Crystal record: Nb4HgC2As (P-6m2)

Nb4HgC2As was built from Nb4ZnC2P (P-6m2) by replacing P by As, then replacing Zn by Hg.

Method
We optimised the atoms and lattice with plane-wave r2SCAN in VASP, keeping the symmetry. For comparison we relaxed it with PBEsol (VASP), the machine-learned potential PET-OMAD-S and BEEF-vdW (VASP).

Computing times, on virtual CPUs of a shared AMD EPYC server
Method | k-points | One run
r2SCAN (VASP) | 14×14×3 | not given
r2SCAN (GPAW) | 14×14×3 | 2.5 min on 8 CPUs
PBEsol (VASP) | 14×14×3 | not given
BEEF-vdW (VASP) | 14×14×3 | not given
MS2 (VASP) | 14×14×3 | not given
PET-OMAD-S | n/a | under 1 s on 1 CPU
One run is the wall time to compute the 8-atom cell from scratch, at fixed geometry with those k-points, plus any analysis of its bands, orbitals and charges, which differs between methods.

The formation energy's elemental references include diamond-cubic C. BEEF-vdW is a GGA with nonlocal correlation for dispersion forces, fitted with surface chemistry in mind. The density of states is a broadened average over interpolated bands, and can be 20% or more from the value at the Fermi level itself.

Structure
The crystal is hexagonal, P-6m2 (No. 187), with a = 3.277 Å, c = 12.992 Å. Its sites are C 2h (1/3, 2/3, 0.2652); As 1b (0, 0, 1/2); Hg 1e (2/3, 1/3, 0); Nb 2i (2/3, 1/3, 0.3584), 2g (0, 0, 0.1827).

Properties
Method | Formation energy (eV/atom) | Volume per atom (Å³) | Bulk modulus (GPa) | Density of states at E_F (states/eV per atom)
r2SCAN | −0.623 | 15.10 | n/a | 0.31
PBEsol | −0.607 | 14.71 | n/a | 0.33
PET-OMAD-S | −0.592 | 14.69 | 177 | n/a
BEEF-vdW | −0.488 | 15.30 | n/a | 0.35

It has no band gap in r2SCAN, and the states at the Fermi level are mainly Nb d.

Stability
At 0 K, PET-OMAD-S finds no imaginary vibration in a supercell of 32 atoms.